Relaxed structures: HfTi5C3N3

One point defect at a time was put into HfTi5C3N3: C vacancy (site 2 of 3); N-on-C antisite (site 2 of 3). The perfect cell has 24 atoms. Its lattice was held, and the atoms relaxed.

A neutral C vacancy (site 2 of 3) in HfTi5C3N3 (Pm), 24-atom cell, relaxed in PBE (VASP):
23
Lattice="0 -6.152 0 5.332 -3.076 -0.0058 -0.0083 3.076 7.5294" pbc="T T T"
Ti 2.689 -7.69 0.021
C 3.596 -6.159 1.207
C 3.596 -3.069 1.207
C 0.87 -1.538 1.186
Ti 4.461 -4.614 2.469
Hf 1.789 -3.067 2.54
Hf 1.789 -0.009 2.54
Ti 4.379 -1.538 2.569
C 5.291 -6.152 3.813
N 2.687 -4.614 3.848
C 5.291 -3.076 3.813
N 2.67 -1.538 3.796
Ti 3.559 -6.133 5.04
Ti 3.559 -3.095 5.04
Ti 0.833 -1.538 5.039
Ti 0.855 1.538 5.036
N 4.44 -4.614 6.268
N 1.768 -3.064 6.277
N 4.442 -1.538 6.276
N 1.768 -0.012 6.277
Ti 5.298 -3.016 7.448
Ti 5.298 -0.06 7.448
Ti 2.751 -1.538 7.459

A neutral N-on-C antisite (site 2 of 3) in HfTi5C3N3 (Pm), 24-atom cell, relaxed in PBE (VASP):
24
Lattice="0 -6.152 0 5.332 -3.076 -0.0058 -0.0083 3.076 7.5294" pbc="T T T"
C 3.589 -6.151 1.201
N 0.871 -4.614 1.197
C 3.589 -3.077 1.201
C 0.861 -1.538 1.185
Ti 4.441 -7.69 2.502
Hf 1.778 -6.149 2.51
Ti 4.455 -4.614 2.492
Hf 1.778 -3.079 2.51
C 5.292 -6.156 3.813
N 2.681 -4.614 3.837
C 5.292 -3.072 3.813
N 2.684 -1.538 3.824
Ti 3.563 -3.076 5.036
Ti 0.844 -1.538 5.042
Ti 3.563 0 5.036
Ti 0.838 1.538 5.045
N 4.436 -4.614 6.256
N 1.771 -3.071 6.266
N 4.431 -1.538 6.265
N 1.771 -0.005 6.266
Ti 2.67 -4.614 7.511
Ti 5.316 -3.069 7.508
Ti 2.699 -1.538 7.506
Ti 5.316 -0.006 7.508
